Relaxed structures: PdNi2AuIn6

In PdNi2AuIn6, a fraction x of the Ni atoms was replaced by Co. Every composition used one cell of 10 atoms with 2 of these sites, and the atoms and the lattice relaxed.

PdCoNiAuIn6 (Pm), relaxed in PBEsol (VASP):
{"group": "Pm", "cell": {"a": 5.459, "b": 4.474, "c": 7.755, "beta": 90.94}, "sites": [["Au", "1a", 0.828, 0, 0.6617], ["Co", "1b", 0.134, 0.5, 0.8375], ["In", "1a", 0.0135, 0, 0.0012], ["In", "1a", 0.3369, 0, 0.6822], ["In", "1a", 0.6536, 0, 0.312], ["In", "1b", 0.0196, 0.5, 0.4984], ["In", "1b", 0.356, 0.5, 0.1619], ["In", "1b", 0.6363, 0.5, 0.8482], ["Ni", "1b", 0.8639, 0.5, 0.1624], ["Pd", "1a", 0.1581, 0, 0.3345]]}

PdCo2AuIn6 (Pm), relaxed in PBEsol (VASP):
{"group": "Pm", "cell": {"a": 5.436, "b": 4.456, "c": 7.783, "beta": 91.09}, "sites": [["Au", "1a", 0.8291, 0, 0.6643], ["Co", "1b", 0.131, 0.5, 0.8352], ["Co", "1b", 0.8682, 0.5, 0.1618], ["In", "1a", 0.0112, 0, 0.003], ["In", "1a", 0.3369, 0, 0.6802], ["In", "1a", 0.6587, 0, 0.3094], ["In", "1b", 0.0092, 0.5, 0.4951], ["In", "1b", 0.3581, 0.5, 0.1635], ["In", "1b", 0.6345, 0.5, 0.8519], ["Pd", "1a", 0.163, 0, 0.3356]]}
